Computed properties of CdY2O4 (Cmcm)

This crystal was derived from CaY2O4 (Cmcm) by replacing Ca by Cd.

Method
r2SCAN: meta-GGA DFT (our DFT code), gave the structure
HSE06: hybrid DFT (our DFT code), at the r2SCAN geometry
PBEsol: plane-wave DFT (our DFT code), relaxed for itself
MACE-MPA-0: machine-learned potential, relaxed for itself

Computing times, on virtual CPUs of a shared AMD EPYC server
Method | k-points | One run
r2SCAN (our DFT code) | 8×8×2 | 80 s on 1 CPU
PBEsol (our DFT code) | 8×8×2 | 43 s on 1 CPU
r2SCAN+D3(BJ) (our DFT code) | 8×8×2 | 45 s on 1 CPU
HLE17 (VASP) | 8×8×2 | not given
HSE06 (our DFT code) | 4×4×1 | 38 s on 1 CPU
RS-DDH (VASP) | 4×4×1 | not given
MACE-MPA-0 | n/a | under 1 s on 1 CPU
One run is the wall time to compute the 14-atom cell from scratch, at fixed geometry with those k-points, plus any analysis of its bands, orbitals and charges, which differs between methods. One run of RS-DDH (VASP) leaves out the run for its permittivity.

A machine-learned potential finds that this structure, once disturbed, distorts and gains at least 8 meV per atom.

Structure
The crystal is orthorhombic, Cmcm (No. 63), with a = 3.284 Å, b = 10.851 Å, c = 10.941 Å. Its sites are O 4a (0, 0, 0), 4c (0, 0.5269, 1/4), 8f (0, 0.2669, 0.1133); Cd 4c (0, 0.1170, 3/4); Y 8f (0, 0.6307, 0.0758). Y has 6 O at 2.21 to 2.35 Å; Cd has 6 O at 2.27 to 2.55 Å.

Stability
At 0 K, r2SCAN finds it unstable, with imaginary vibration at the zone centre (down to 46i cm⁻¹).

Properties
Property | Method and value
Band gap (eV) | r2SCAN gives 3.41, HSE06 gives 4.34, PBEsol gives 2.83
Formation energy (eV/atom) | r2SCAN gives −2.998, PBEsol gives −2.781, MACE-MPA-0 gives −2.863
Volume per atom (Å³) | r2SCAN gives 13.92, PBEsol gives 13.71, MACE-MPA-0 gives 14.45
Mean static permittivity | r2SCAN gives 29.1, PBEsol gives 32.6
Harmonic-mean electron mass (m_e) | r2SCAN gives 0.412, PBEsol gives 0.381
Mean electronic permittivity | r2SCAN gives 4.32, PBEsol gives 4.80
Highest TO phonon at Γ (cm⁻¹) | r2SCAN gives 567, PBEsol gives 555, MACE-MPA-0 gives 525

In r2SCAN the valence edge is mainly O p.